Relaxed structures: Bi5SbSe6

In Bi5SbSe6, one Bi atom in 15 (site 3 of 5) was replaced by Sn or Pb. All runs used one cell of 36 atoms, in which the atoms and the lattice relaxed.

Bi5SbSe6 (P3m1), relaxed in PBE+D3(BJ) (VASP):
{"group": "P3m1", "cell": {"a": 4.189, "c": 22.6}, "sites": [["Bi", "1a", 0, 0, 0.1179], ["Bi", "1b", "1/3", "2/3", 0.2845], ["Bi", "1b", "1/3", "2/3", 0.5418], ["Bi", "1c", "2/3", "1/3", 0.4611], ["Bi", "1c", "2/3", "1/3", 0.7179], ["Sb", "1a", 0, 0, 0.8792], ["Se", "1a", 0, 0, 0.3546], ["Se", "1a", 0, 0, 0.6474], ["Se", "1b", "1/3", "2/3", 0.0498], ["Se", "1b", "1/3", "2/3", 0.7996], ["Se", "1c", "2/3", "1/3", 0.2025], ["Se", "1c", "2/3", "1/3", 0.9437]]}

Sn substituting for Bi (site 3 of 5) in Bi5SbSe6 (P3m1), 1 in 15, spin-polarized, relaxed in PBE+D3(BJ) (VASP):
{"group": "P31m", "cell": {"a": 7.196, "c": 22.812}, "sites": [["Bi", "2b", "1/3", "2/3", 0.1158], ["Bi", "3c", 0, 0.3337, 0.5416], ["Bi", "3c", 0, 0.3341, 0.2825], ["Bi", "3c", 0, 0.6667, 0.7191], ["Bi", "3c", 0, 0.6675, 0.4588], ["Sb", "1a", 0, 0, 0.8811], ["Sb", "2b", "1/3", "2/3", 0.881], ["Se", "1a", 0, 0, 0.3547], ["Se", "1a", 0, 0, 0.6479], ["Se", "2b", "1/3", "2/3", 0.3543], ["Se", "2b", "1/3", "2/3", 0.6481], ["Se", "3c", 0, 0.3335, 0.0487], ["Se", "3c", 0, 0.3337, 0.8004], ["Se", "3c", 0, 0.6646, 0.2033], ["Se", "3c", 0, 0.6667, 0.9458], ["Sn", "1a", 0, 0, 0.1178]]}

Pb substituting for Bi (site 3 of 5) in Bi5SbSe6 (P3m1), 1 in 15, spin-polarized, relaxed in PBE+D3(BJ) (VASP):
{"group": "P31m", "cell": {"a": 7.211, "c": 22.845}, "sites": [["Bi", "2b", "1/3", "2/3", 0.1157], ["Bi", "3c", 0, 0.3332, 0.2836], ["Bi", "3c", 0, 0.3335, 0.5418], ["Bi", "3c", 0, 0.6669, 0.7188], ["Bi", "3c", 0, 0.6672, 0.4594], ["Pb", "1a", 0, 0, 0.1173], ["Sb", "1a", 0, 0, 0.8798], ["Sb", "2b", "1/3", "2/3", 0.8803], ["Se", "1a", 0, 0, 0.3555], ["Se", "1a", 0, 0, 0.6478], ["Se", "2b", "1/3", "2/3", 0.3551], ["Se", "2b", "1/3", "2/3", 0.6481], ["Se", "3c", 0, 0.3353, 0.7997], ["Se", "3c", 0, 0.3456, 0.0477], ["Se", "3c", 0, 0.6632, 0.2049], ["Se", "3c", 0, 0.6697, 0.9446]]}
